Relaxed structures: Fe5Co7

The amount of Ru in Fe5Co7 was varied, by putting it in place of one Fe atom (site 5 of 5) in cells of 36 and 12 atoms. In each cell the atoms and the lattice relaxed.

Ru substituting for Fe (site 5 of 5) in Fe5Co7 (P3m1), 6.67% Ru, spin-polarized, relaxed in PBEsol (doubtful):
{"group": "P31m", "cell": {"a": 4.253, "c": 23.998}, "sites": [["Co", "1a", 0, 0, 0.2911], ["Co", "1a", 0, 0, 0.4632], ["Co", "1a", 0, 0, 0.6283], ["Co", "2b", "1/3", "2/3", 0.2911], ["Co", "2b", "1/3", "2/3", 0.4633], ["Co", "2b", "1/3", "2/3", 0.6286], ["Co", "3c", 0, 0.6628, 0.0382], ["Co", "3c", 0, 0.6628, 0.8705], ["Co", "3c", 0, 0.6666, 0.5453], ["Co", "3c", 0, 0.6667, 0.209], ["Fe", "1a", 0, 0, 0.1228], ["Fe", "1a", 0, 0, 0.7897], ["Fe", "2b", "1/3", "2/3", 0.123], ["Fe", "2b", "1/3", "2/3", 0.789], ["Fe", "2b", "1/3", "2/3", 0.9542], ["Fe", "3c", 0, 0.6667, 0.3773], ["Fe", "3c", 0, 0.667, 0.7105], ["Ru", "1a", 0, 0, 0.9543]]}

Ru substituting for Fe (site 5 of 5) in Fe5Co7 (P3m1), 20% Ru, spin-polarized, relaxed in PBEsol (doubtful):
12
Lattice="2.4884 0 0 -1.2442 2.155 0 0 0 23.9604" pbc="T T T"
Co 1.244 0.718 1
Fe 0 0 2.988
Co 1.244 0.718 5.035
Co 0 0 6.989
Fe 1.244 0.718 9.047
Co 0 0 11.098
Co 1.244 0.718 13.051
Co 0 0 15.03
Fe 1.244 0.718 16.984
Fe 0 0 18.854
Co 1.244 0.718 20.798
Ru 0 0 22.889
